Relaxed structures from a DFT study of interstitial Cu in AlP (F-43m)

They can include metastable forms, forms that only their symmetry keeps from distorting, and reference structures, such as a clean host or a free molecule. Many lattices were held, and may come from another functional.

A supercell with the defect (32 Al, 1 Cu and 32 P atoms, charge +1), relaxed in r2SCAN:
65
Lattice="0 10.945 0 -10.945 0 0 0 0 10.945" pbc="T T T"
Al -5.472 0 0.002
Al -8.203 2.742 0.005
Al -2.764 2.764 0.027
Al -5.472 5.473 0.004
Al 0 5.473 0.002
Al -8.181 8.181 0.027
Al -2.741 8.204 0.005
Al 0 0.001 0.057
P -9.569 1.376 1.375
P -4.107 1.364 1.371
P -6.84 4.105 1.37
P -1.365 4.106 1.371
P -9.581 6.838 1.371
P -4.106 6.839 1.37
P -6.839 9.58 1.371
P -1.377 9.568 1.375
Al -8.206 0 2.736
Al -2.738 0.001 2.736
Al -5.472 2.741 2.736
Al 0 2.739 2.736
Al -8.204 5.473 2.736
Al -2.74 5.473 2.736
Al -5.472 8.205 2.736
Al 0 8.207 2.736
P -6.839 1.364 4.103
P -1.377 1.376 4.098
P -9.581 4.106 4.103
P -4.106 4.105 4.104
P -6.84 6.839 4.104
P -1.365 6.838 4.103
P -9.569 9.568 4.098
P -4.107 9.58 4.103
Al 0 0 5.415
Al -8.181 2.764 5.444
Al -2.764 8.181 5.444
Al -5.472 0.001 5.469
Al -2.741 2.742 5.467
Al -5.472 5.473 5.468
Al 0 5.473 5.469
Al -8.203 8.204 5.467
P -9.568 1.377 6.832
P -4.112 1.376 6.833
P -6.839 4.106 6.845
P -1.377 4.11 6.833
P -9.569 6.834 6.833
P -4.107 6.838 6.845
P -6.834 9.568 6.833
P -1.378 9.567 6.831
Al -8.151 0.001 8.208
Al -2.793 0 8.208
Al -5.472 2.739 8.208
Al 0 2.794 8.208
Al -8.206 5.473 8.208
Al -2.738 5.473 8.208
Al -5.472 8.207 8.208
Al 0 8.152 8.208
Cu -0.001 10.943 8.208
P -6.835 1.376 9.586
P -1.378 1.377 9.587
P -9.569 4.11 9.586
P -4.107 4.106 9.574
P -6.839 6.838 9.574
P -1.377 6.834 9.586
P -9.568 9.567 9.587
P -4.112 9.568 9.586

A supercell with the defect (108 Al, 1 Cu and 108 P atoms, charge +1), relaxed in r2SCAN:
217
Lattice="0 16.4175 0 -16.4175 0 0 0 0 16.4175" pbc="T T T"
Al -10.934 -0.001 0.004
Al -5.484 0.001 0.004
Al -13.674 2.743 0.007
Al -8.209 2.738 0.002
Al -2.767 2.767 0.031
Al -10.942 5.475 0.001
Al -5.476 5.476 0.003
Al -0.001 5.483 0.004
Al -13.679 8.208 0.002
Al -8.209 8.209 0.001
Al -2.738 8.209 0.002
Al -10.941 10.941 0.003
Al -5.475 10.942 0.002
Al 0.001 10.934 0.004
Al -13.651 13.651 0.031
Al -8.209 13.679 0.002
Al -2.744 13.674 0.008
Al 0 -0.001 0.062
P -15.04 1.377 1.378
P -9.575 1.369 1.371
P -4.107 1.363 1.371
P -12.31 4.107 1.371
P -6.841 4.105 1.369
P -1.363 4.107 1.371
P -15.048 6.842 1.371
P -9.576 6.841 1.369
P -4.105 6.84 1.369
P -12.313 9.577 1.369
P -6.842 9.576 1.369
P -1.37 9.575 1.371
P -15.055 12.31 1.371
P -9.577 12.312 1.369
P -4.108 12.309 1.372
P -6.843 15.048 1.371
P -1.378 15.039 1.379
P -12.311 15.054 1.371
Al -13.677 -0.001 2.747
Al -8.209 0 2.739
Al -2.74 0.001 2.747
Al -10.942 2.738 2.739
Al -5.476 2.74 2.74
Al -0.001 2.74 2.747
Al -13.68 5.475 2.739
Al -8.209 5.474 2.738
Al -2.74 5.476 2.74
Al -10.943 8.209 2.738
Al -5.474 8.209 2.738
Al 0 8.209 2.739
Al -13.678 10.941 2.74
Al -8.209 10.943 2.738
Al -2.738 10.942 2.739
Al -10.941 13.678 2.74
Al -5.475 13.68 2.739
Al 0.001 13.677 2.747
P -12.311 1.369 4.106
P -6.841 1.368 4.105
P -1.369 1.368 4.107
P -15.048 4.107 4.106
P -9.576 4.105 4.105
P -4.105 4.105 4.105
P -12.312 6.841 4.105
P -6.841 6.841 4.105
P -1.368 6.841 4.105
P -15.05 9.576 4.105
P -9.577 9.576 4.105
P -4.106 9.576 4.105
P -12.313 12.313 4.105
P -6.842 12.312 4.105
P -1.37 12.31 4.107
P -15.049 15.049 4.107
P -9.577 15.049 4.105
P -4.107 15.048 4.107
Al -10.943 0 5.472
Al -5.475 0 5.473
Al 0 0 5.472
Al -13.679 2.739 5.472
Al -8.209 2.738 5.472
Al -2.738 2.738 5.473
Al -10.943 5.474 5.472
Al -5.474 5.474 5.473
Al 0 5.475 5.472
Al -13.679 8.209 5.472
Al -8.209 8.209 5.472
Al -2.738 8.209 5.473
Al -10.943 10.944 5.473
Al -5.474 10.943 5.472
Al 0 10.943 5.473
Al -13.679 13.679 5.473
Al -8.209 13.68 5.473
Al -2.738 13.679 5.472
P -15.049 1.369 6.838
P -9.576 1.368 6.84
P -4.107 1.369 6.839
P -12.313 4.105 6.84
P -6.841 4.105 6.84
P -1.37 4.107 6.839
P -15.05 6.841 6.84
P -9.577 6.841 6.84
P -4.105 6.841 6.84
P -12.312 9.576 6.84
P -6.841 9.576 6.841
P -1.368 9.576 6.84
P -15.048 12.311 6.839
P -9.576 12.312 6.84
P -4.105 12.312 6.841
P -12.311 15.048 6.839
P -6.841 15.049 6.84
P -1.369 15.049 6.839
Al -13.677 0.001 8.198
Al -8.209 0 8.206
Al -2.74 -0.001 8.198
Al -10.94 2.74 8.204
Al -5.475 2.738 8.206
Al 0.001 2.74 8.198
Al -13.677 5.477 8.204
Al -8.208 5.474 8.207
Al -2.738 5.475 8.206
Al -10.943 8.209 8.207
Al -5.474 8.209 8.207
Al 0 8.209 8.206
Al -13.68 10.943 8.206
Al -8.209 10.944 8.207
Al -2.74 10.941 8.205
Al -10.942 13.68 8.206
Al -5.476 13.678 8.205
Al -0.001 13.677 8.198
P -12.31 1.363 9.574
P -6.843 1.369 9.575
P -1.377 1.378 9.567
P -15.054 4.108 9.574
P -9.576 4.105 9.576
P -4.108 4.107 9.574
P -12.313 6.841 9.576
P -6.841 6.841 9.576
P -1.37 6.842 9.575
P -15.048 9.575 9.575
P -9.576 9.576 9.576
P -4.105 9.577 9.577
P -12.31 12.31 9.574
P -6.841 12.313 9.577
P -1.363 12.311 9.574
P -15.04 15.04 9.567
P -9.575 15.048 9.575
P -4.107 15.054 9.575
Al -10.934 0.001 10.941
Al -5.483 -0.001 10.941
Al 0 0 10.884
Al -8.208 2.739 10.943
Al -2.743 2.743 10.938
Al -13.649 2.769 10.913
Al -10.94 5.477 10.941
Al -5.475 5.475 10.943
Al 0.001 5.483 10.941
Al -13.679 8.209 10.943
Al -8.208 8.209 10.943
Al -2.738 8.208 10.943
Al -10.942 10.943 10.943
Al -5.476 10.941 10.941
Al -0.001 10.934 10.941
Al -13.674 13.674 10.938
Al -8.209 13.679 10.943
Al -2.767 13.651 10.915
P -15.038 1.379 12.302
P -9.575 1.369 12.313
P -4.114 1.377 12.304
P -12.31 4.108 12.318
P -6.843 4.107 12.312
P -1.377 4.114 12.304
P -15.049 6.843 12.313
P -9.576 6.841 12.313
P -4.107 6.842 12.312
P -12.311 9.575 12.312
P -6.841 9.576 12.314
P -1.369 9.575 12.313
P -15.04 12.303 12.304
P -9.575 12.311 12.312
P -4.107 12.31 12.319
P -12.303 15.04 12.304
P -6.843 15.049 12.313
P -1.378 15.04 12.305
Cu -16.413 0.004 13.679
Al -13.62 0 13.681
Al -8.209 0 13.681
Al -2.798 0 13.682
Al -10.934 2.74 13.68
Al -5.483 2.74 13.682
Al 0 2.798 13.681
Al -13.677 5.483 13.68
Al -8.209 5.475 13.681
Al -2.74 5.483 13.682
Al -10.943 8.209 13.681
Al -5.475 8.209 13.681
Al 0 8.209 13.681
Al -13.677 10.934 13.682
Al -8.209 10.943 13.681
Al -2.74 10.934 13.68
Al 0 13.62 13.682
Al -10.934 13.677 13.682
Al -5.484 13.677 13.68
P -6.843 1.368 15.05
P -4.107 4.107 15.045
P -6.841 6.841 15.049
P -1.369 6.843 15.05
P -15.049 9.574 15.05
P -9.577 9.576 15.049
P -12.311 12.31 15.045
P -9.575 15.049 15.05
P -12.303 1.378 15.059
P -1.378 1.377 15.059
P -15.04 4.114 15.059
P -9.575 4.107 15.051
P -12.311 6.842 15.051
P -4.107 9.575 15.051
P -6.843 12.31 15.051
P -1.378 12.303 15.059
P -15.041 15.04 15.059
P -4.115 15.039 15.059

A supercell with the defect (32 Al, 1 Cu and 32 P atoms, charge +1), relaxed in HSE06 with r2SCAN's correction to the forces for the k-mesh:
65
Lattice="0 10.9393 0 -10.9393 0 0 0 0 10.9393" pbc="T T T"
Al -5.469 0.001 0.002
Al -8.199 2.741 0.005
Al -2.766 2.766 0.031
Al -5.469 5.47 0.004
Al 0 5.47 0.002
Al -8.173 8.174 0.031
Al -2.739 8.2 0.005
Al 0.001 0.001 0.059
P -9.563 1.376 1.375
P -4.106 1.363 1.371
P -6.836 4.103 1.37
P -1.364 4.105 1.371
P -9.576 6.833 1.371
P -4.104 6.835 1.369
P -6.835 9.575 1.371
P -1.377 9.563 1.375
Al -8.201 0.001 2.734
Al -2.737 0.001 2.734
Al -5.469 2.739 2.735
Al 0 2.738 2.734
Al -8.2 5.47 2.735
Al -2.739 5.47 2.734
Al -5.469 8.201 2.734
Al 0.001 8.202 2.734
P -6.835 1.363 4.1
P -1.377 1.376 4.095
P -9.576 4.104 4.1
P -4.104 4.103 4.101
P -6.836 6.835 4.101
P -1.364 6.833 4.1
P -9.563 9.562 4.095
P -4.106 9.575 4.1
Al 0 0 5.41
Al -8.174 2.765 5.439
Al -2.766 8.173 5.438
Al -5.469 0.001 5.466
Al -2.739 2.741 5.464
Al -5.47 5.47 5.465
Al 0.001 5.47 5.466
Al -8.199 8.2 5.464
P -9.559 1.381 6.824
P -4.11 1.376 6.828
P -6.835 4.104 6.841
P -1.377 4.109 6.829
P -9.563 6.829 6.828
P -4.106 6.833 6.841
P -6.83 9.562 6.829
P -1.383 9.557 6.822
Al -8.145 0.001 8.204
Al -2.794 0.001 8.204
Al -5.469 2.738 8.204
Al 0 2.794 8.204
Al -8.201 5.47 8.204
Al -2.737 5.47 8.204
Al 0 8.146 8.204
Al -5.469 8.202 8.204
Cu -0.004 10.934 8.206
P -6.83 1.376 9.582
P -1.382 1.382 9.587
P -9.564 4.109 9.581
P -4.106 4.105 9.569
P -6.835 6.834 9.569
P -1.377 6.83 9.581
P -9.557 9.557 9.587
P -4.11 9.563 9.581

A supercell with the defect (32 Al, 1 Cu and 32 P atoms, charge +1), relaxed in PBEsol with r2SCAN's correction to the forces for the k-mesh:
65
Lattice="0 10.9427 0 -10.9427 0 0 0 0 10.9427" pbc="T T T"
Al -5.471 0 0.001
Al -8.201 2.742 0.005
Al -2.765 2.764 0.029
Al -5.471 5.472 0.004
Al 0 5.472 0.001
Al -8.178 8.178 0.029
Al -2.741 8.202 0.005
Al 0 0 0.053
P -9.566 1.376 1.374
P -4.107 1.362 1.371
P -6.838 4.105 1.37
P -1.364 4.105 1.371
P -9.581 6.836 1.371
P -4.106 6.837 1.37
P -6.838 9.579 1.371
P -1.377 9.566 1.374
Al -8.205 0.001 2.735
Al -2.736 0 2.736
Al -5.471 2.74 2.735
Al 0 2.737 2.735
Al -8.202 5.472 2.735
Al -2.739 5.472 2.735
Al -5.471 8.203 2.735
Al 0 8.206 2.736
P -6.837 1.363 4.102
P -1.377 1.376 4.098
P -9.58 4.106 4.102
P -4.106 4.105 4.102
P -6.838 6.837 4.102
P -1.364 6.836 4.102
P -9.566 9.566 4.098
P -4.106 9.579 4.102
Al 0 0 5.417
Al -8.178 2.765 5.442
Al -2.765 8.178 5.442
Al -5.471 0.001 5.47
Al -2.74 2.742 5.466
Al -5.471 5.472 5.467
Al 0.001 5.472 5.47
Al -8.201 8.203 5.466
P -9.565 1.377 6.83
P -4.11 1.377 6.831
P -6.837 4.105 6.844
P -1.377 4.109 6.831
P -9.566 6.833 6.831
P -4.107 6.836 6.845
P -6.834 9.566 6.831
P -1.379 9.564 6.829
Al -8.153 0.001 8.207
Al -2.789 0 8.206
Al -5.471 2.737 8.206
Al 0 2.789 8.207
Al -8.205 5.472 8.206
Al -2.736 5.472 8.207
Al -5.471 8.206 8.207
Al 0 8.154 8.207
Cu -0.001 10.94 8.206
P -6.834 1.376 9.584
P -1.378 1.377 9.585
P -9.566 4.109 9.584
P -4.106 4.105 9.571
P -6.838 6.836 9.571
P -1.377 6.833 9.585
P -9.565 9.564 9.586
P -4.11 9.565 9.584
